Relaxed structures: KCu3S2

Films of KCu3S2 with (100) faces were cut to different thicknesses. Each has the bulk's composition, and bare surfaces. The in-plane lattice was held at the bulk's, and all atoms relaxed.

KCu3S2 (C2/m), relaxed in PBEsol (VASP):
{"group": "C2/m", "cell": {"a": 14.37, "b": 3.828, "c": 8.157, "beta": 113.04}, "sites": [["Cu", "4i", 0.0609, 0, 0.407], ["Cu", "4i", 0.0923, 0.5, 0.6381], ["Cu", "4i", 0.1887, 0.5, 0.4248], ["K", "4i", 0.1358, 0, 0.0464], ["S", "4i", 0.0216, 0.5, 0.2351], ["S", "4i", 0.193, 0, 0.6862]]}

The (100) surface of KCu3S2 (C2/m), 6.6 Å film, relaxed in PBEsol (VASP):
12
Lattice="3.8285 0 0 0 8.1566 0 0 0 19.0403" pbc="T T F"
S 1.914 2.289 6.746
K 0 7.924 7.38
Cu 0 3.05 7.559
Cu 1.914 4.336 8.447
S 0 5.333 8.881
Cu 1.914 1.889 8.959
Cu 0 3.456 10.081
S 1.914 0.012 10.159
Cu 0 1.009 10.593
Cu 1.914 2.295 11.481
K 1.914 5.577 11.66
S 0 3.056 12.294

The (100) surface of KCu3S2 (C2/m), 13.2 Å film, relaxed in PBEsol (VASP):
24
Lattice="3.8285 0 0 0 8.1566 0 0 0 25.6525" pbc="T T F"
S 1.914 2.076 6.574
Cu 0 2.896 7.384
K 0 7.774 7.428
Cu 1.914 4.204 8.237
Cu 1.914 1.819 8.761
S 0 5.06 8.783
Cu 0 3.123 10.041
S 1.914 0.495 10.407
K 1.914 5.777 11.186
Cu 0 0.611 11.679
Cu 1.914 2.367 11.686
S 0 3.472 12.31
S 0 7.218 13.343
Cu 1.914 0.167 13.967
Cu 0 1.922 13.973
K 1.914 4.913 14.466
S 1.914 2.038 15.246
Cu 0 7.567 15.612
Cu 1.914 0.714 16.892
S 0 5.63 16.87
Cu 1.914 6.485 17.415
K 0 2.915 18.225
Cu 0 7.794 18.268
S 1.914 0.457 19.078

The (100) surface of KCu3S2 (C2/m), 19.8 Å film, relaxed in PBEsol (VASP):
36
Lattice="3.8285 0 0 0 8.1566 0 0 0 32.2648" pbc="T T F"
S 1.914 1.925 6.482
Cu 0 2.747 7.304
K 0 7.607 7.397
Cu 1.914 4.079 8.128
Cu 1.914 1.702 8.665
S 0 4.837 8.785
Cu 0 2.916 10.077
S 1.914 0.471 10.368
K 1.914 5.672 11.116
Cu 0 0.574 11.626
Cu 1.914 2.271 11.815
S 0 3.418 12.359
S 0 7.085 13.191
Cu 1.914 0.12 13.709
Cu 0 1.852 13.997
K 1.914 4.894 14.586
S 1.914 1.759 15.33
Cu 0 7.683 15.371
Cu 1.914 0.196 16.894
S 0 6.119 16.935
K 0 2.984 17.679
Cu 1.914 6.026 18.268
Cu 0 7.758 18.556
S 1.914 0.793 19.074
S 1.914 4.46 19.906
Cu 0 5.607 20.449
Cu 1.914 7.304 20.639
K 0 2.206 21.149
S 0 7.407 21.896
Cu 1.914 4.963 22.188
S 1.914 3.042 23.48
Cu 0 6.176 23.6
Cu 0 3.8 24.136
K 1.914 0.271 24.868
Cu 1.914 5.131 24.96
S 0 5.953 25.783
